Relaxed structures: RhBiS

The amount of Ni in RhBiS was varied, by putting it in place of one Rh atom in cells of 24 and 12 atoms. In each cell the atoms and the lattice relaxed.

Ni substituting for Rh in RhBiS (P213), 12.5% Ni, relaxed in r2SCAN (VASP):
{"group": "R3", "cell": {"a": 8.721, "c": 21.44}, "sites": [["Bi", "3a", 0, 0, 0.1863], ["Bi", "3a", 0, 0, 0.686], ["Bi", "9b", 0.0041, 0.7515, 0.4378], ["Bi", "9b", 0.0061, 0.7558, 0.9389], ["Ni", "3a", 0, 0, 0.0132], ["Rh", "3a", 0, 0, 0.5105], ["Rh", "9b", 0.0146, 0.4861, 0.4967], ["Rh", "9b", 0.0146, 0.486, 0.9962], ["S", "3a", 0, 0, 0.309], ["S", "3a", 0, 0, 0.8088], ["S", "9b", 0.0079, 0.249, 0.0621], ["S", "9b", 0.0098, 0.2553, 0.5638]]}

Ni substituting for Rh in RhBiS (P213), 12.5% Ni, relaxed in PBEsol (GPAW):
{"group": "R3", "cell": {"a": 8.643, "c": 21.251}, "sites": [["Bi", "3a", 0, 0, 0.1857], ["Bi", "3a", 0, 0, 0.6854], ["Bi", "9b", 0.0056, 0.7523, 0.438], ["Bi", "9b", 0.0086, 0.7576, 0.9394], ["Ni", "3a", 0, 0, 0.0144], ["Rh", "3a", 0, 0, 0.512], ["Rh", "9b", 0.0163, 0.484, 0.496], ["Rh", "9b", 0.0164, 0.4839, 0.9957], ["S", "3a", 0, 0, 0.3093], ["S", "3a", 0, 0, 0.8091], ["S", "9b", 0.0065, 0.2477, 0.0619], ["S", "9b", 0.0094, 0.255, 0.5637]]}

Ni substituting for Rh in RhBiS (P213), 25% Ni, relaxed in r2SCAN (VASP):
{"group": "R3", "cell": {"a": 8.694, "c": 10.712}, "sites": [["Bi", "3a", 0, 0, 0.372], ["Bi", "9b", 0.0889, 0.4164, 0.5444], ["Ni", "3a", 0, 0, 0.026], ["Rh", "9b", 0.1533, 0.8047, 0.3259], ["S", "3a", 0, 0, 0.6172], ["S", "9b", 0.0923, 0.6749, 0.7913]]}

Ni substituting for Rh in RhBiS (P213), 25% Ni, relaxed in PBEsol (GPAW):
{"group": "R3", "cell": {"a": 8.612, "c": 10.608}, "sites": [["Bi", "3a", 0, 0, 0.3706], ["Bi", "9b", 0.091, 0.4158, 0.5454], ["Ni", "3a", 0, 0, 0.0289], ["Rh", "9b", 0.1508, 0.8006, 0.3247], ["S", "3a", 0, 0, 0.6179], ["S", "9b", 0.0927, 0.6742, 0.7908]]}
